Relaxed structures: NaLiH2S2

In NaLiH2S2, one S atom in 8 was replaced by N, As or I. All runs used one cell of 24 atoms, in which the atoms and the lattice relaxed.

NaLiH2S2 (C2), relaxed in r2SCAN (our DFT code):
{"group": "C2", "cell": {"a": 5.763, "b": 5.758, "c": 6.665, "beta": 94.42}, "sites": [["H", "4c", 0.0653, 0.4432, 0.2486], ["Li", "2b", 0, 0.0317, 0.5], ["Na", "2a", 0, 0.9854, 0], ["S", "4c", 0.232, 0.2812, 0.2831]]}

NaLiH2S2 (C2), relaxed in SOGGA (VASP):
{"group": "C2", "cell": {"a": 5.663, "b": 5.656, "c": 6.664, "beta": 94.93}, "sites": [["H", "4c", 0.0597, 0.4465, 0.2477], ["Li", "2b", 0, 0.0327, 0.5], ["Na", "2a", 0, 0.9798, 0], ["S", "4c", 0.2315, 0.2802, 0.285]]}

NaLiH2S2 (C2), relaxed in r2SCAN+rVV10 (our DFT code):
{"group": "C2", "cell": {"a": 5.725, "b": 5.694, "c": 6.626, "beta": 95.03}, "sites": [["H", "4c", 0.0623, 0.4454, 0.2454], ["Li", "2b", 0, 0.0328, 0.5], ["Na", "2a", 0, 0.9795, 0], ["S", "4c", 0.2302, 0.2814, 0.2831]]}

NaLiH2S2 (C2), relaxed in HSE06 (our DFT code):
{"group": "C2", "cell": {"a": 5.786, "b": 5.786, "c": 6.694, "beta": 93.6}, "sites": [["H", "4c", 0.0681, 0.4427, 0.2547], ["Li", "2b", 0, 0.0285, 0.5], ["Na", "2a", 0, 0.9906, 0], ["S", "4c", 0.2333, 0.2807, 0.284]]}

As substituting for S in NaLiH2S2 (C2), 1 in 8, spin-polarized, relaxed in r2SCAN (our DFT code):
24
Lattice="6.0067 5.9595 0.0308 -5.7523 5.7087 0.0281 5.6333 0.151 6.6649" pbc="T T T"
Na 0.059 0.041 0.098
Na 3.031 2.963 0.119
Na 0.2 5.925 0.079
Na 3.013 8.759 0.077
H -2.07 5.079 0.723
H 3.425 5.617 1.812
H 0.489 8.487 1.815
H 0.415 2.632 1.898
S 1.369 1.676 1.982
S 4.364 4.666 1.959
S 1.421 7.527 1.953
As -1.578 4.532 2.072
Li 2.88 3.14 3.378
Li 0.063 6.126 3.414
Li 5.889 6.11 3.392
Li 2.844 8.835 3.425
S 1.468 4.633 4.81
S 4.463 7.579 4.837
H 5.366 8.577 4.85
S 4.364 1.795 4.87
S 7.346 4.705 4.865
H 2.449 5.544 4.937
H 8.327 5.626 4.89
H 5.269 2.781 5.011

As substituting for S in NaLiH2S2 (C2), 1 in 8, spin-polarized, relaxed in PBEsol (our DFT code):
24
Lattice="5.9225 5.9047 0.015 -5.6563 5.6404 0.0699 5.5141 0.1728 6.624" pbc="T T T"
Na 0.068 0.033 0.104
Na 2.991 2.917 0.115
Na 0.22 5.792 0.093
Na 3.007 8.632 0.088
H -2.083 5.044 0.814
H 3.343 5.586 1.773
H 0.443 8.408 1.779
H 0.309 2.688 1.893
S 1.385 7.439 1.947
S 1.287 1.725 1.985
S 4.295 4.629 1.957
As -1.54 4.439 2.138
Li 2.807 3.145 3.36
Li 0.064 6.062 3.421
Li 5.784 6.085 3.36
Li 2.791 8.714 3.42
S 4.278 1.783 4.807
S 1.457 4.611 4.822
S 7.247 4.681 4.779
H 8.243 5.605 4.824
S 4.373 7.485 4.835
H 5.199 2.774 4.95
H 5.286 8.493 4.865
H 2.454 5.525 4.968

As substituting for S in NaLiH2S2 (C2), 1 in 8, spin-polarized, relaxed in SOGGA (VASP):
24
Lattice="5.8853 5.9054 -0.0092 -5.6079 5.6277 0.1414 5.4182 0.2076 6.5496" pbc="T T T"
Na 0.099 0.026 0.115
Na 0.231 5.706 0.123
Na 3.011 8.613 0.107
Na -2.607 8.5 0.256
H -2.131 5.079 0.868
H 3.319 5.59 1.667
H 0.425 8.386 1.704
H 0.252 2.72 1.889
S 4.264 4.645 1.923
S 1.358 7.421 1.933
S 1.244 1.774 1.986
As -1.585 4.465 2.195
Li 2.761 3.21 3.337
Li 5.724 6.12 3.32
Li 0.021 6.105 3.436
Li 2.731 8.704 3.418
S 7.175 4.69 4.709
S 4.221 1.834 4.764
S 1.42 4.652 4.81
H 8.183 5.597 4.787
S 4.308 7.471 4.814
H 5.157 2.805 4.929
H 5.217 8.479 4.879
H 2.416 5.561 4.975

As substituting for S in NaLiH2S2 (C2), 1 in 8, spin-polarized, relaxed in r2SCAN+rVV10 (our DFT code):
24
Lattice="5.9669 5.8831 -0.0124 -5.7155 5.6364 0.0782 5.5437 0.154 6.5776" pbc="T T T"
Na 0.193 5.786 0.083
Na 6.044 5.891 0.088
Na 2.983 8.6 0.052
Na -2.688 8.51 0.179
H -2.111 5.031 0.715
H 3.385 5.569 1.73
H 0.453 8.391 1.747
H 0.39 2.623 1.867
S 4.318 4.615 1.912
S 1.375 7.424 1.927
S 1.342 1.665 1.965
As -1.627 4.49 2.07
Li 2.845 3.125 3.334
Li 5.836 6.046 3.327
Li 0.016 6.061 3.392
Li 2.791 8.723 3.383
S 4.313 1.785 4.814
S 1.424 4.577 4.76
S 7.28 4.642 4.782
H 8.262 5.562 4.845
S 4.411 7.482 4.77
H 5.303 8.49 4.823
H 2.394 5.498 4.926
H 5.22 2.765 4.989

As substituting for S in NaLiH2S2 (C2), 1 in 8, spin-polarized, relaxed in HSE06 (our DFT code):
24
Lattice="6.0332 5.9922 0.0297 -5.7784 5.7408 0.0061 5.6706 0.1379 6.6907" pbc="T T T"
Na 0.046 0.049 0.092
Na 3.031 2.994 0.112
Na 0.201 5.98 0.06
Na 3.019 8.808 0.057
H -2.075 5.104 0.732
H 3.448 5.638 1.832
H 0.499 8.529 1.83
H 0.428 2.639 1.906
S 1.435 7.571 1.948
S 1.379 1.682 1.983
S 4.389 4.687 1.963
As -1.556 4.539 2.066
Li 2.9 3.145 3.382
Li 0.086 6.15 3.408
Li 5.922 6.135 3.396
Li 2.867 8.878 3.419
S 1.485 4.65 4.814
S 4.486 7.616 4.835
S 4.388 1.79 4.871
S 7.381 4.727 4.869
H 8.365 5.644 4.893
H 5.389 8.612 4.852
H 5.289 2.777 5.021
H 2.468 5.557 4.952

I substituting for S in NaLiH2S2 (C2), 1 in 8, spin-polarized, relaxed in r2SCAN (our DFT code):
24
Lattice="5.8952 5.8861 -0.1391 -5.7388 5.7322 -0.0471 5.5295 -0.042 6.7325" pbc="T T T"
Na -2.834 8.614 -0.099
Na -5.71 5.743 -0.038
H 3.357 5.48 1.74
S 1.378 7.386 1.706
H 0.425 8.335 1.687
H 0.318 2.628 1.84
I -1.472 4.347 1.822
S 4.314 4.536 1.756
H -3.191 6.12 1.835
S 1.438 1.518 1.874
Li 2.899 3.011 3.237
Li 5.861 5.969 3.162
Li 2.766 8.616 3.285
Li 0.182 6.036 3.366
S 1.478 4.479 4.742
S 7.247 4.489 4.689
S 4.355 7.365 4.665
H 5.218 8.394 4.744
S 4.346 1.61 4.767
H 8.271 5.357 4.768
H 5.189 2.587 5.148
H 2.457 5.319 5.121
Na 8.369 8.501 6.387
Na 5.664 5.797 6.502

I substituting for S in NaLiH2S2 (C2), 1 in 8, spin-polarized, relaxed in PBEsol (our DFT code):
24
Lattice="5.8417 5.8168 0.0368 -5.6774 5.653 -0.0926 5.603 0.0391 6.8803" pbc="T T T"
Na 0.063 0.088 0.045
Na 2.904 2.892 0.074
I -1.383 4.294 1.936
S 4.306 4.484 1.926
H -3.072 6.005 1.914
S 1.407 7.332 1.854
H 0.453 8.303 1.897
S 1.471 1.482 1.987
H 0.333 2.608 1.961
H 3.35 5.45 1.987
Li 2.893 2.952 3.365
Li 5.826 5.851 3.384
Li 0.224 5.966 3.477
Li 2.767 8.474 3.498
H 8.249 5.354 4.811
H 5.269 8.304 4.766
S 4.383 1.65 4.909
S 1.55 4.477 4.853
S 7.236 4.454 4.926
S 4.378 7.282 4.871
H 2.579 5.348 5.038
H 5.253 2.685 5.066
Na 8.484 8.588 6.746
Na 5.787 5.88 6.755

I substituting for S in NaLiH2S2 (C2), 1 in 8, spin-polarized, relaxed in SOGGA (VASP):
24
Lattice="5.8015 5.776 -0.1836 -5.6609 5.6391 -0.033 5.414 -0.0657 6.6856" pbc="T T T"
Na -2.81 8.43 -0.114
Na -5.636 5.631 -0.032
H 0.365 8.211 1.647
S 4.242 4.438 1.721
H 3.276 5.394 1.714
S 1.324 7.246 1.654
H 0.259 2.615 1.85
S 1.396 1.492 1.873
I -1.485 4.268 1.854
H -3.14 5.983 1.865
Li 5.764 5.853 3.102
Li 2.851 2.962 3.199
Li 2.696 8.439 3.23
Li 0.167 5.94 3.332
S 7.111 4.376 4.606
S 4.257 7.197 4.59
S 4.265 1.57 4.708
S 1.439 4.394 4.686
H 8.145 5.251 4.724
H 5.124 8.237 4.704
H 5.122 2.547 5.11
H 2.413 5.251 5.093
Na 8.188 8.299 6.283
Na 5.514 5.613 6.431
